Relaxed structures: YPdAs

The outermost plane of Y on both faces of a (100) film of YPdAs was replaced by Sc, Tb or Lu. The film has 24 atoms in its cell. They relaxed, at the in-plane lattice that an earlier step gave it.

A (100) film of YPdAs, about 14 Å thick (on the ordered crystal's own axes), relaxed in PBEsol:
24
Lattice="4.0966 0 0 0 7.8401 0 0 0 26.4968" pbc="T T F"
Y 1.024 5.281 6.713
Pd 1.024 0.413 7.75
As 3.072 6.841 7.781
As 1.024 2.922 8
Pd 3.072 4.416 8.744
Y 3.072 1.539 9.545
Y 1.024 6.346 9.992
Pd 1.024 3.445 10.765
As 1.024 0.947 11.542
As 3.072 4.853 11.495
Pd 3.072 7.341 12.2
Y 3.072 2.433 13.048
Y 1.024 5.407 13.449
Pd 1.024 0.499 14.296
As 1.024 2.987 15.002
As 3.072 6.893 14.955
Pd 3.072 4.395 15.732
Y 3.072 1.495 16.505
Y 1.024 6.301 16.952
Pd 1.024 3.424 17.753
As 3.072 4.918 18.497
As 1.024 0.999 18.716
Pd 3.072 7.427 18.747
Y 3.072 2.559 19.783

A (100) film of YPdAs, about 14 Å thick (on the ordered crystal's own axes), relaxed in r2SCAN:
24
Lattice="4.0966 0 0 0 7.8401 0 0 0 26.4968" pbc="T T F"
Y 1.024 5.276 6.554
Pd 1.024 0.412 7.622
As 3.072 6.835 7.656
As 1.024 2.924 7.862
Pd 3.072 4.421 8.628
Y 3.072 1.553 9.435
Y 1.024 6.314 9.912
Pd 1.024 3.432 10.724
As 1.024 0.934 11.471
As 3.072 4.842 11.482
Pd 3.072 7.332 12.138
Y 3.072 2.404 13.03
Y 1.024 5.436 13.467
Pd 1.024 0.508 14.358
As 1.024 2.998 15.015
As 3.072 6.906 15.026
Pd 3.072 4.408 15.773
Y 3.072 1.526 16.585
Y 1.024 6.287 17.061
Pd 1.024 3.419 17.869
As 3.072 4.916 18.635
As 1.024 1.006 18.841
Pd 3.072 7.428 18.875
Y 3.072 2.564 19.943

A (100) film of YPdAs, about 14 Å thick (on the ordered crystal's own axes), with Sc for the outermost Y, relaxed in PBEsol:
24
Lattice="4.0966 0 0 0 7.8401 0 0 0 26.0715" pbc="T T F"
Sc 1.024 5.268 6.766
Pd 1.024 0.38 7.52
As 3.072 6.794 7.571
As 1.024 2.909 7.748
Pd 3.072 4.389 8.527
Y 3.072 1.521 9.313
Y 1.024 6.354 9.804
Pd 1.024 3.441 10.532
As 1.024 0.954 11.327
As 3.072 4.851 11.29
Pd 3.072 7.346 11.994
Y 3.072 2.435 12.829
Y 1.024 5.405 13.242
Pd 1.024 0.494 14.078
As 3.072 6.886 14.745
As 1.024 2.989 14.782
Pd 3.072 4.399 15.539
Y 3.072 1.487 16.267
Y 1.024 6.319 16.759
Pd 1.024 3.451 17.544
As 3.072 4.931 18.324
As 1.024 1.046 18.5
Pd 3.072 7.46 18.551
Sc 3.072 2.572 19.305

A (100) film of YPdAs, about 14 Å thick (on the ordered crystal's own axes), with Sc for the outermost Y, relaxed in r2SCAN:
24
Lattice="4.0966 0 0 0 7.8401 0 0 0 26.0715" pbc="T T F"
Sc 1.024 5.264 6.624
Pd 1.024 0.377 7.391
As 3.072 6.787 7.436
As 1.024 2.908 7.599
Pd 3.072 4.392 8.406
Y 3.072 1.537 9.197
Y 1.024 6.317 9.729
Pd 1.024 3.426 10.493
As 1.024 0.94 11.248
As 3.072 4.842 11.282
Pd 3.072 7.338 11.928
Y 3.072 2.405 12.807
Y 1.024 5.435 13.264
Pd 1.024 0.502 14.143
As 1.024 2.998 14.79
As 3.072 6.9 14.824
Pd 3.072 4.414 15.578
Y 3.072 1.523 16.343
Y 1.024 6.304 16.875
Pd 1.024 3.448 17.666
As 3.072 4.932 18.473
As 1.024 1.053 18.636
Pd 3.072 7.463 18.681
Sc 3.072 2.576 19.448

A (100) film of YPdAs, about 14 Å thick (on the ordered crystal's own axes), with Tb for the outermost Y, spin-polarized, relaxed in PBEsol:
24
Lattice="4.0966 0 0 0 7.8401 0 0 0 26.0715" pbc="T T F"
Tb 1.024 5.298 6.457
Pd 1.024 0.432 7.541
As 3.072 6.857 7.578
As 1.024 2.939 7.801
Pd 3.072 4.425 8.538
Y 3.072 1.542 9.332
Y 1.024 6.346 9.764
Pd 1.024 3.451 10.554
As 1.024 0.945 11.332
As 3.072 4.849 11.282
Pd 3.072 7.338 11.986
Y 3.072 2.43 12.837
Y 1.024 5.41 13.234
Pd 1.024 0.502 14.085
As 3.072 6.895 14.74
As 1.024 2.991 14.789
Pd 3.072 4.389 15.517
Y 3.072 1.494 16.307
Y 1.024 6.298 16.739
Pd 1.024 3.415 17.534
As 3.072 4.901 18.27
As 1.024 0.983 18.493
Pd 3.072 7.408 18.531
Tb 3.072 2.542 19.614

A (100) film of YPdAs, about 14 Å thick (on the ordered crystal's own axes), with Lu for the outermost Y, relaxed in PBEsol:
24
Lattice="4.0966 0 0 0 7.8401 0 0 0 26.0715" pbc="T T F"
Lu 1.024 5.278 6.603
Pd 1.024 0.402 7.524
As 3.072 6.835 7.559
As 1.024 2.907 7.771
Pd 3.072 4.411 8.529
Y 3.072 1.538 9.326
Y 1.024 6.349 9.79
Pd 1.024 3.445 10.546
As 1.024 0.951 11.326
As 3.072 4.853 11.285
Pd 3.072 7.343 11.992
Y 3.072 2.434 12.833
Y 1.024 5.406 13.238
Pd 1.024 0.497 14.08
As 3.072 6.889 14.746
As 1.024 2.987 14.787
Pd 3.072 4.395 15.526
Y 3.072 1.491 16.281
Y 1.024 6.302 16.746
Pd 1.024 3.429 17.542
As 3.072 4.933 18.301
As 1.024 1.005 18.513
Pd 3.072 7.438 18.547
Lu 3.072 2.562 19.468

A (100) film of YPdAs, about 14 Å thick (on the ordered crystal's own axes), with Lu for the outermost Y, relaxed in r2SCAN:
24
Lattice="4.0966 0 0 0 7.8401 0 0 0 26.0715" pbc="T T F"
Lu 1.024 5.275 6.454
Pd 1.024 0.398 7.395
As 3.072 6.826 7.431
As 1.024 2.908 7.625
Pd 3.072 4.414 8.409
Y 3.072 1.552 9.21
Y 1.024 6.314 9.712
Pd 1.024 3.431 10.505
As 1.024 0.937 11.251
As 3.072 4.841 11.275
Pd 3.072 7.335 11.922
Y 3.072 2.403 12.813
Y 1.024 5.437 13.258
Pd 1.024 0.506 14.15
As 1.024 2.999 14.797
As 3.072 6.903 14.821
Pd 3.072 4.409 15.566
Y 3.072 1.526 16.36
Y 1.024 6.288 16.861
Pd 1.024 3.426 17.662
As 3.072 4.933 18.446
As 1.024 1.014 18.64
Pd 3.072 7.442 18.677
Lu 3.072 2.566 19.617
